Orthorhombic V2ZnHg3Ga2 from first principles

This crystal was derived from VZn2Ga (P4/mmm) by replacing 75% of the Zn by Hg in an ordered pattern.

How was it computed?
Structure relaxed by r2SCAN in our DFT code. Relaxed separately: the hybrid HSE06 (our DFT code), PBEsol (our DFT code) and r2SCAN+SOC (our DFT code).

Computing times, on virtual CPUs of a shared AMD EPYC server
Method | k-points | One run
r2SCAN (our DFT code) | 9×9×9 | 97 s on 1 CPU
r2SCAN (VASP) | 9×9×9 | not given
PBEsol (our DFT code) | 9×9×9 | 71 s on 1 CPU
r2SCAN+SOC (our DFT code) | 9×9×9 | 97 s on 4 CPUs
HSE06 (our DFT code) | 7×7×7 | 50 s on 8 CPUs
One run is the wall time to compute the 8-atom cell from scratch, at fixed geometry with those k-points, plus any analysis of its bands, orbitals and charges, which differs between methods.

Bulk V2ZnHg3Ga2 was computed without spin, since parallel spins gain little or nothing in it. At its relaxed geometry under PBEsol, an antiparallel start keeps its moments and ends about 10 meV per magnetic atom lower, which may be the k-mesh's error, so whether it is magnetic is left open. HSE06 tends to make a metal's bands too wide and its moments too large, so a GGA is often nearer to measurement. The density of states is a broadened average over interpolated bands, and can be 20% or more from the value at the Fermi level itself.

What does the calculation predict?
Property | r2SCAN | HSE06 | PBEsol | r2SCAN+SOC
Formation energy (eV/atom) | 0.208 | 0.165 | 0.130 | 0.154
Volume per atom (Å³) | 16.72 | 16.73 | 16.37 | 16.59
Bulk modulus (GPa) | 118 | 116 | 122 | n/a
Density of states within 0.4 eV of E_F (states/eV per atom) | 0.51 | 0.27 | 0.73 | 0.51
Shear modulus (GPa) | 49 | 49 | 51 | n/a
Debye temperature from elasticity (K) | 273 | 272 | 275 | n/a

It has no band gap in r2SCAN, and the states at the Fermi level are mainly V d. It has none in HSE06 either. Local-orbital LDA in the program SIESTA disagrees on the formation energy, giving −0.055 eV/atom. The machine-learned potential PET-OMat-S disagrees on the shear modulus, giving 31 GPa.

What is known of its stability?
At 0 K, PBEsol finds no imaginary vibration at the zone centre, though the machine-learned potential PET-OMat-S finds it unstable, with imaginary vibration at the zone centre (down to 38i cm⁻¹). In r2SCAN it is unstable against its elements.

Where are the atoms?
Orthorhombic, Fmmm (No. 69), with a = 7.968 Å, b = 8.014 Å, c = 8.376 Å
V 8d (1/4, 0, 1/4)
Hg 8e (1/4, 1/4, 0), 4b (0, 0, 1/2)
Zn 4a (0, 0, 0)
Ga 8c (0, 1/4, 1/4)